SrFe2Bi2 (Pm)

The starting structure is that of SrPd2Bi2 (P21/m), with Pd replaced by Fe.

VASP relaxed the atoms and the lattice in PBE, with PBE PAW potentials (Fe_pv, Sr_sv, Bi), a 520 eV cutoff, Gaussian smearing of 0.1 eV and 6×5×1 k-points along the computed cell's own vectors. The spins are collinear and spin–orbit coupling is left out, so no moment has an orbital part. An atom's moment is the part within a sphere round it, so the atoms' moments needn't add up to the cell's. In a test, such moments on V to Ni lay typically 0.2 to 0.4 μB from measured ordered moments. In a test, a search of spin orders like the one below ended with antiparallel spins for three in four known antiferromagnets, and with parallel ones for seven in eight ferromagnets.

Computing times, on virtual CPUs of a shared Intel Xeon server
Method | k-points | Work | Runs | Total CPU time
PBE (VASP) | 6×5×1 | 1 cell of 20 atoms, relaxed | 11 | 7.8 h
A total includes any relaxation, mostly from another method's geometry, and further runs for band edges, spin states, other properties or references, whose cells and meshes can differ.

The relaxed crystal lies within 0.1 Å of the higher symmetry P21/m. In a test of crystals so near a higher symmetry, about one in twenty had stopped over 1 meV per atom short of its minimum. The PBE formation energy is against the pure elements, each relaxed by the same method, and has no fitted corrections. In a test on known compounds, such values lay typically 0.05 eV per atom from measured enthalpies, and over 0.18 in one case of ten.

Net spin moment of the 20-atom cell: PBE gives 0.00 μB
Formation energy: PBE gives 0.103 eV/atom
Volume: PBE gives 24.95 Å³ per atom

In PBE the state given has antiparallel spins that cancel, and no gap or one of under 0.1 eV. Its spins started with sizes of 3 μB on Fe. The cell was doubled to hold this order. The crystal was first relaxed from a start with parallel spins, and two other patterns of signs were then tried at that geometry. The lower lay 23 meV per atom of Fe below the first state, so it was relaxed in its turn and is the one given. The first had parallel spins, with a net moment of 21.00 μB for this cell. An order that wasn't tried may lie lower. The relaxation kept the symmetry of the atoms and their starting spins. Any distortions of under 0.02 Å were then averaged out. The crystal started in the space group P21/m and ended in Pm. That change may belong to this one state at 0 K, and need not be seen in a sample.

As the formation energy is positive, the crystal is unstable against its elements in this method.

The crystal is monoclinic (Pm). Its 20-atom cell in fractional coordinates:
a, b, c = 4.475, 4.983, 22.415 Å; α, β, γ = 93.12°, 90°, 90°
Fe 0.25 0.7643 0.8158
Fe 0.75 0.2364 0.6839
Fe 0.25 0.3679 0.4996
Fe 0.75 0.6374 0.0019
Fe 0.25 0.7643 0.3158
Fe 0.75 0.2364 0.1839
Fe 0.25 0.3679 0.9996
Fe 0.75 0.6374 0.5019
Sr 0.25 0.7223 0.6245
Sr 0.75 0.2772 0.8759
Sr 0.25 0.7223 0.1245
Sr 0.75 0.2772 0.3759
Bi 0.25 0.8121 0.9356
Bi 0.75 0.178 0.5624
Bi 0.75 0.7526 0.7453
Bi 0.25 0.2518 0.755
Bi 0.25 0.8121 0.4356
Bi 0.75 0.178 0.0624
Bi 0.75 0.7526 0.2453
Bi 0.25 0.2518 0.255

Spin moments in μB, in the same order of atoms:
PBE: 2.40 2.44 2.68 −2.70 −2.40 −2.44 −2.68 2.70 −0.02 0.01 0.02 −0.01 0.00 −0.03 −0.09 −0.09 0.00 0.03 0.09 0.09